Relaxed structures: TaCoRh

Biaxial strain was applied to TaCoRh in the (001) plane. Positive strain is tensile. Indices refer to the conventional cell of the ordered crystal (C2/m). The atoms and the rest of the lattice relaxed, so that the only stress is the imposed one.

TaCoRh (C2/m), relaxed in optB86b-vdW (VASP):
{"group": "C2/m", "cell": {"a": 8.199, "b": 3.889, "c": 5.341, "beta": 103.23}, "sites": [["Co", "4i", 0.1703, 0.5, 0.3083], ["Rh", "2a", 0, 0, 0], ["Rh", "2c", 0, 0, 0.5], ["Ta", "4i", 0.1564, 0.5, 0.7935]]}

TaCoRh (C2/m), relaxed in BEEF-vdW (VASP):
{"group": "C2/m", "cell": {"a": 8.273, "b": 3.924, "c": 5.389, "beta": 103.2}, "sites": [["Co", "4i", 0.1707, 0.5, 0.308], ["Rh", "2a", 0, 0, 0], ["Rh", "2c", 0, 0, 0.5], ["Ta", "4i", 0.1563, 0.5, 0.7943]]}

TaCoRh (C2/m), relaxed in LDA (SIESTA):
{"group": "C2/m", "cell": {"a": 8.061, "b": 3.844, "c": 5.271, "beta": 102.9}, "sites": [["Co", "4i", 0.1698, 0.5, 0.3073], ["Rh", "2a", 0, 0, 0], ["Rh", "2c", 0, 0, 0.5], ["Ta", "4i", 0.1574, 0.5, 0.7925]]}

TaCoRh (C2/m), -0.5% biaxial strain in the (001) plane, relaxed in r2SCAN (our DFT code):
{"group": "C2/m", "cell": {"a": 8.178, "b": 3.844, "c": 5.36, "beta": 103.19}, "sites": [["Co", "4i", 0.171, 0.5, 0.3099], ["Rh", "2a", 0, 0, 0], ["Rh", "2c", 0, 0, 0.5], ["Ta", "4i", 0.1562, 0.5, 0.7939]]}

TaCoRh (C2/m), -0.5% biaxial strain in the (001) plane, relaxed in PBEsol (our DFT code):
{"group": "C2/m", "cell": {"a": 8.133, "b": 3.84, "c": 5.331, "beta": 103.2}, "sites": [["Co", "4i", 0.1703, 0.5, 0.3102], ["Rh", "2a", 0, 0, 0], ["Rh", "2c", 0, 0, 0.5], ["Ta", "4i", 0.1565, 0.5, 0.7938]]}

TaCoRh (C2/m), -0.5% biaxial strain in the (001) plane, relaxed in BEEF-vdW (VASP):
{"group": "C2/m", "cell": {"a": 8.239, "b": 3.901, "c": 5.406, "beta": 102.93}, "sites": [["Co", "4i", 0.1704, 0.5, 0.3082], ["Rh", "2a", 0, 0, 0], ["Rh", "2c", 0, 0, 0.5], ["Ta", "4i", 0.1568, 0.5, 0.7939]]}

TaCoRh (C2/m), -0.5% biaxial strain in the (001) plane, relaxed in HSE06 (our DFT code):
{"group": "C2/m", "cell": {"a": 8.143, "b": 3.832, "c": 5.346, "beta": 103.03}, "sites": [["Co", "4i", 0.169, 0.5, 0.3055], ["Rh", "2a", 0, 0, 0], ["Rh", "2c", 0, 0, 0.5], ["Ta", "4i", 0.1554, 0.5, 0.7924]]}

TaCoRh (C2/m), -1% biaxial strain in the (001) plane, relaxed in r2SCAN (our DFT code):
{"group": "C2/m", "cell": {"a": 8.137, "b": 3.825, "c": 5.378, "beta": 102.91}, "sites": [["Co", "4i", 0.1706, 0.5, 0.3098], ["Rh", "2a", 0, 0, 0], ["Rh", "2c", 0, 0, 0.5], ["Ta", "4i", 0.1567, 0.5, 0.7935]]}

TaCoRh (C2/m), -1% biaxial strain in the (001) plane, relaxed in PBEsol (our DFT code):
{"group": "C2/m", "cell": {"a": 8.093, "b": 3.821, "c": 5.349, "beta": 102.91}, "sites": [["Co", "4i", 0.1699, 0.5, 0.3101], ["Rh", "2a", 0, 0, 0], ["Rh", "2c", 0, 0, 0.5], ["Ta", "4i", 0.1571, 0.5, 0.7933]]}

TaCoRh (C2/m), -1% biaxial strain in the (001) plane, relaxed in BEEF-vdW (VASP):
{"group": "C2/m", "cell": {"a": 8.198, "b": 3.882, "c": 5.424, "beta": 102.62}, "sites": [["Co", "4i", 0.1701, 0.5, 0.3081], ["Rh", "2a", 0, 0, 0], ["Rh", "2c", 0, 0, 0.5], ["Ta", "4i", 0.1573, 0.5, 0.7935]]}

TaCoRh (C2/m), -1% biaxial strain in the (001) plane, relaxed in HSE06 (our DFT code):
{"group": "C2/m", "cell": {"a": 8.103, "b": 3.813, "c": 5.364, "beta": 102.76}, "sites": [["Co", "4i", 0.1687, 0.5, 0.3055], ["Rh", "2a", 0, 0, 0], ["Rh", "2c", 0, 0, 0.5], ["Ta", "4i", 0.1559, 0.5, 0.7919]]}

TaCoRh (C2/m), -1.5% biaxial strain in the (001) plane, relaxed in r2SCAN (our DFT code):
{"group": "C2/m", "cell": {"a": 8.096, "b": 3.806, "c": 5.397, "beta": 102.64}, "sites": [["Co", "4i", 0.1702, 0.5, 0.3097], ["Rh", "2a", 0, 0, 0], ["Rh", "2c", 0, 0, 0.5], ["Ta", "4i", 0.1572, 0.5, 0.7931]]}

TaCoRh (C2/m), -1.5% biaxial strain in the (001) plane, relaxed in PBEsol (our DFT code):
{"group": "C2/m", "cell": {"a": 8.052, "b": 3.801, "c": 5.368, "beta": 102.63}, "sites": [["Co", "4i", 0.1695, 0.5, 0.3101], ["Rh", "2a", 0, 0, 0], ["Rh", "2c", 0, 0, 0.5], ["Ta", "4i", 0.1576, 0.5, 0.7929]]}

TaCoRh (C2/m), -1.5% biaxial strain in the (001) plane, relaxed in optB86b-vdW (VASP):
{"group": "C2/m", "cell": {"a": 8.083, "b": 3.828, "c": 5.397, "beta": 102.37}, "sites": [["Co", "4i", 0.1692, 0.5, 0.3082], ["Rh", "2a", 0, 0, 0], ["Rh", "2c", 0, 0, 0.5], ["Ta", "4i", 0.158, 0.5, 0.7922]]}

TaCoRh (C2/m), -1.5% biaxial strain in the (001) plane, relaxed in BEEF-vdW (VASP):
{"group": "C2/m", "cell": {"a": 8.156, "b": 3.862, "c": 5.443, "beta": 102.33}, "sites": [["Co", "4i", 0.1697, 0.5, 0.3081], ["Rh", "2a", 0, 0, 0], ["Rh", "2c", 0, 0, 0.5], ["Ta", "4i", 0.1579, 0.5, 0.793]]}

TaCoRh (C2/m), -1.5% biaxial strain in the (001) plane, relaxed in HSE06 (our DFT code):
{"group": "C2/m", "cell": {"a": 8.062, "b": 3.794, "c": 5.382, "beta": 102.5}, "sites": [["Co", "4i", 0.1684, 0.5, 0.3055], ["Rh", "2a", 0, 0, 0], ["Rh", "2c", 0, 0, 0.5], ["Ta", "4i", 0.1563, 0.5, 0.7915]]}

TaCoRh (C2/m), -1.5% biaxial strain in the (001) plane, relaxed in LDA (SIESTA):
{"group": "C2/m", "cell": {"a": 7.941, "b": 3.785, "c": 5.326, "beta": 101.98}, "sites": [["Co", "4i", 0.1685, 0.5, 0.307], ["Rh", "2a", 0, 0, 0], ["Rh", "2c", 0, 0, 0.5], ["Ta", "4i", 0.159, 0.5, 0.7911]]}

TaCoRh (C2/m), -1.5% biaxial strain in the (001) plane, other dimensions held, relaxed in r2SCAN (our DFT code):
{"group": "C2/m", "cell": {"a": 8.096, "b": 3.806, "c": 5.338, "beta": 103.28}, "sites": [["Co", "4i", 0.1706, 0.5, 0.3109], ["Rh", "2a", 0, 0, 0], ["Rh", "2c", 0, 0, 0.5], ["Ta", "4i", 0.1568, 0.5, 0.794]]}

TaCoRh (C2/m), -1.5% biaxial strain in the (001) plane, other dimensions held, relaxed in PBEsol (our DFT code):
{"group": "C2/m", "cell": {"a": 8.052, "b": 3.801, "c": 5.31, "beta": 103.31}, "sites": [["Co", "4i", 0.1699, 0.5, 0.3113], ["Rh", "2a", 0, 0, 0], ["Rh", "2c", 0, 0, 0.5], ["Ta", "4i", 0.1572, 0.5, 0.794]]}

TaCoRh (C2/m), -1.5% biaxial strain in the (001) plane, other dimensions held, relaxed in BEEF-vdW (VASP):
{"group": "C2/m", "cell": {"a": 8.156, "b": 3.862, "c": 5.386, "beta": 103.08}, "sites": [["Co", "4i", 0.1701, 0.5, 0.3094], ["Rh", "2a", 0, 0, 0], ["Rh", "2c", 0, 0, 0.5], ["Ta", "4i", 0.1574, 0.5, 0.794]]}

TaCoRh (C2/m), -1.5% biaxial strain in the (001) plane, other dimensions held, relaxed in HSE06 (our DFT code):
{"group": "C2/m", "cell": {"a": 8.062, "b": 3.794, "c": 5.327, "beta": 103.14}, "sites": [["Co", "4i", 0.1689, 0.5, 0.3066], ["Rh", "2a", 0, 0, 0], ["Rh", "2c", 0, 0, 0.5], ["Ta", "4i", 0.1561, 0.5, 0.7923]]}
